Crystal record: Ti4ZnSn (P-6m2)

This crystal was built from Ti4GaSn (P-6m2) by replacing Ga by Zn.

The geometry is from r2SCAN (our DFT code, 500 eV cutoff) under symmetry constraints. Single-point runs followed with v2-sregTM (VASP). Values from PBEsol (our DFT code) and the machine-learned potential MACE-MPA-0 follow a separate relaxation.

Computing times, on virtual CPUs of a shared Intel Xeon server
Method | k-points | One run
r2SCAN (our DFT code) | 9×9×6 | 1.7 min on 2 CPUs
r2SCAN (VASP) | 9×9×6 | not given
PBEsol (our DFT code) | 9×9×6 | 2.3 min on 1 CPU
v2-sregTM (VASP) | 9×9×6 | not given
r2SCAN (our DFT code, second run) | 9×9×6 | 74 s on 2 CPUs
MACE-MPA-0 | n/a | under 1 s on 1 CPU
One run is the wall time to compute the 6-atom cell from scratch, at fixed geometry with those k-points, plus any analysis of its bands, orbitals and charges, which differs between methods.

r2SCAN tends to overstate a metal's moments. v2-sregTM is a simplified and regularised form of Tao and Mo's meta-GGA. The density of states is a broadened average over interpolated bands, and can be 20% or more from the value at the Fermi level itself. The spins were started parallel, and another order may lie lower.

The crystal is hexagonal (P-6m2). Its primitive cell in JSON:
{"lattice_angstrom": [[4.6525, 0.0, 0.0], [-2.3262, 4.0292, 0.0], [0.0, 0.0, 5.5386]], "species": ["Ti", "Ti", "Ti", "Ti", "Zn", "Sn"], "fractional": [[0.0, 0.0, 0.0], [0.3333, 0.6667, 0.5], [0.6667, 0.3333, 0.242], [0.6667, 0.3333, 0.758], [0.0, 0.0, 0.5], [0.3333, 0.6667, 0.0]]}

Formation energy (eV/atom): PBEsol gives −0.253, MACE-MPA-0 gives −0.220
Spin moment per atom (μB): PBEsol gives 0.06, v2-sregTM gives 0.17
Volume per atom (Å³): PBEsol gives 16.72, MACE-MPA-0 gives 17.34
Bulk modulus (GPa): MACE-MPA-0 gives 124
Density of states at E_F (states/eV per atom): PBEsol gives 1.13, v2-sregTM gives 0.95

The hybrid HSE06 in our DFT code has no result, as its electronic state failed the program's own checks.

At 0 K, MACE-MPA-0 finds no imaginary vibration in a supercell of 48 atoms.